Orthorhombic YSc2Sb3 from first principles

YSc2Sb3 was modelled from YSb (Fm-3m) by replacing 66.7% of the Y by Sc in an ordered pattern.

How was it computed?
The geometry is from PBE (VASP, 450 eV cutoff) under symmetry constraints. Values from the machine-learned potential MACE-MPA-0 follow a separate relaxation.

Computing times, on virtual CPUs of a shared server
Method | k-points | One run
PBE (VASP) | 9×9×9 | 3.9 min on 2 CPUs
MACE-MPA-0 | n/a | under 1 s on 1 CPU
One run is the wall time to compute the 6-atom cell from scratch, at fixed geometry with those k-points, plus any analysis of its bands, orbitals and charges, which differs between methods.

The plasma energy is the unscreened one, from the bands' slopes on the Fermi surface, which was sampled on a fine grid of its own, and not on the k-mesh. It is not the plasmon's energy, which is shifted by transitions between bands. Among metals that have been measured, Drude fits to optical data mostly come within 10% of such values for simple and noble metals. They are up to about 40% lower for transition metals and their compounds, and lower still for strongly correlated ones. The mean over directions is a root mean square. The product ρλ of resistivity and mean free path follows from the Fermi surface alone, which was sampled on a fine grid of its own, and not on the k-mesh. It assumes one mean free path λ for all electrons, and gives neither ρ nor λ by itself. The smaller it is, the less resistivity a thin film's or wire's surfaces add. As a guide to real films it is rough: among metals that have been measured, fits to resistivity against thickness match it for some, and are larger for most, at times tenfold. The mean over directions is a harmonic one.

Where are the atoms?
The crystal is orthorhombic (Immm). Its primitive cell in POSCAR format:
YSc2Sb3
1.0
0 2.9975 2.9975
6.021 0 0
3.0105 2.9919 -5.9894
Sc Y Sb
2 1 3
Direct
0.0026 0.4974 0.0053
0.3307 0.1693 0.6614
0.6667 0.8333 0.3333
0.9916 0.0084 0.9831
0.3418 0.6582 0.6835
0.6667 0.3333 0.3333

What is known of its stability?
At 0 K, MACE-MPA-0 finds no imaginary vibration in a supercell of 24 atoms. Its PBE energy of mixing from YSb and ScSb in the Fm-3m structure is +16 meV/atom.

What does the calculation predict?
Formation energy (eV/atom): PBE gives −0.999, MACE-MPA-0 gives −0.999
Volume per atom (Å³): PBE gives 27.02, MACE-MPA-0 gives 27.05
Drude plasma energy (mean over directions), in eV: PBE gives 2.71
Resistivity times mean free path, ρλ (mean over directions), in 10⁻¹⁶ Ω m²: PBE gives 45.4

It has no band gap in PBE, and the states at the Fermi level are mainly Sc d and Sb p.